Relaxed structures: ZrNbGe2

In ZrNbGe2 at 5 GPa, every Zr atom was replaced by V, Mo or Hf. Each began in the structure of ZrNbGe2, and the atoms and the lattice relaxed at 5 GPa within its symmetry.

ZrNbGe2 (P-6m2), at 5 GPa, relaxed in PBEsol (GPAW):
{"group": "P-6m2", "cell": {"a": 3.895, "c": 5.505}, "sites": [["Ge", "2g", 0, 0, 0.262], ["Nb", "1f", "2/3", "1/3", 0.5], ["Zr", "1c", "1/3", "2/3", 0]]}

ZrNbGe2 (P-6m2), at 5 GPa, relaxed in LDA (VASP):
{"group": "P-6m2", "cell": {"a": 3.882, "c": 5.5}, "sites": [["Ge", "2g", 0, 0, 0.2614], ["Nb", "1f", "2/3", "1/3", 0.5], ["Zr", "1c", "1/3", "2/3", 0]]}

ZrNbGe2 (P-6m2), at 5 GPa, relaxed in r2SCAN (VASP):
{"group": "P-6m2", "cell": {"a": 3.935, "c": 5.561}, "sites": [["Ge", "2g", 0, 0, 0.2628], ["Nb", "1f", "2/3", "1/3", 0.5], ["Zr", "1c", "1/3", "2/3", 0]]}

VNbGe2 (P-6m2), at 5 GPa, spin-polarized, relaxed in PBEsol (GPAW):
{"group": "P-6m2", "cell": {"a": 3.772, "c": 5.294}, "sites": [["Ge", "2g", 0, 0, 0.2365], ["Nb", "1f", "2/3", "1/3", 0.5], ["V", "1c", "1/3", "2/3", 0]]}

VNbGe2 (P-6m2), at 5 GPa, spin-polarized, relaxed in r2SCAN (VASP):
{"group": "P-6m2", "cell": {"a": 3.844, "c": 5.311}, "sites": [["Ge", "2g", 0, 0, 0.2392], ["Nb", "1f", "2/3", "1/3", 0.5], ["V", "1c", "1/3", "2/3", 0]]}

MoNbGe2 (P-6m2), at 5 GPa, relaxed in PBEsol (GPAW):
{"group": "P-6m2", "cell": {"a": 3.823, "c": 5.258}, "sites": [["Ge", "2g", 0, 0, 0.2403], ["Mo", "1c", "1/3", "2/3", 0], ["Nb", "1f", "2/3", "1/3", 0.5]]}

MoNbGe2 (P-6m2), at 5 GPa, relaxed in r2SCAN (VASP):
{"group": "P-6m2", "cell": {"a": 3.859, "c": 5.294}, "sites": [["Ge", "2g", 0, 0, 0.2387], ["Mo", "1c", "1/3", "2/3", 0], ["Nb", "1f", "2/3", "1/3", 0.5]]}

HfNbGe2 (P-6m2), at 5 GPa, relaxed in PBEsol (GPAW):
{"group": "P-6m2", "cell": {"a": 3.885, "c": 5.481}, "sites": [["Ge", "2g", 0, 0, 0.2602], ["Hf", "1c", "1/3", "2/3", 0], ["Nb", "1f", "2/3", "1/3", 0.5]]}

HfNbGe2 (P-6m2), at 5 GPa, relaxed in LDA (VASP):
{"group": "P-6m2", "cell": {"a": 3.866, "c": 5.463}, "sites": [["Ge", "2g", 0, 0, 0.2584], ["Hf", "1c", "1/3", "2/3", 0], ["Nb", "1f", "2/3", "1/3", 0.5]]}

HfNbGe2 (P-6m2), at 5 GPa, relaxed in r2SCAN (VASP):
{"group": "P-6m2", "cell": {"a": 3.915, "c": 5.519}, "sites": [["Ge", "2g", 0, 0, 0.2591], ["Hf", "1c", "1/3", "2/3", 0], ["Nb", "1f", "2/3", "1/3", 0.5]]}
